Relaxed structures: CdZnO2

In CdZnO2, every Cd atom was replaced by Ca, Cu or Sn. Each began in the structure of CdZnO2, and the atoms and the lattice relaxed within its symmetry.

CaZnO2 (P3m1), relaxed in PBE (VASP):
{"group": "P3m1", "cell": {"a": 3.545, "c": 11.111}, "sites": [["Ca", "1a", 0, 0, 0.2608], ["Ca", "1c", "2/3", "1/3", 0.9807], ["O", "1a", 0, 0, 0.468], ["O", "1a", 0, 0, 0.9152], ["O", "1c", "2/3", "1/3", 0.1871], ["O", "1c", "2/3", "1/3", 0.6948], ["Zn", "1a", 0, 0, 0.7376], ["Zn", "1c", "2/3", "1/3", 0.5164]]}

SnZnO2 (P3m1), unstable to distortion according to a learned potential, relaxed in PBE (VASP):
{"group": "P3m1", "cell": {"a": 3.38, "c": 13.308}, "sites": [["O", "1a", 0, 0, 0.5129], ["O", "1a", 0, 0, 0.8811], ["O", "1c", "2/3", "1/3", 0.1932], ["O", "1c", "2/3", "1/3", 0.6962], ["Sn", "1a", 0, 0, 0.2744], ["Sn", "1c", "2/3", "1/3", 0.9609], ["Zn", "1a", 0, 0, 0.7103], ["Zn", "1c", "2/3", "1/3", 0.5316]]}

CaZnO2 (P3m1), held on the lattice of CdZnO2, relaxed in PBE (VASP):
{"group": "P3m1", "cell": {"a": 3.448, "c": 11.38}, "sites": [["Ca", "1a", 0, 0, 0.264], ["Ca", "1c", "2/3", "1/3", 0.9854], ["O", "1a", 0, 0, 0.4648], ["O", "1a", 0, 0, 0.9127], ["O", "1c", "2/3", "1/3", 0.1854], ["O", "1c", "2/3", "1/3", 0.6913], ["Zn", "1a", 0, 0, 0.7397], ["Zn", "1c", "2/3", "1/3", 0.5173]]}
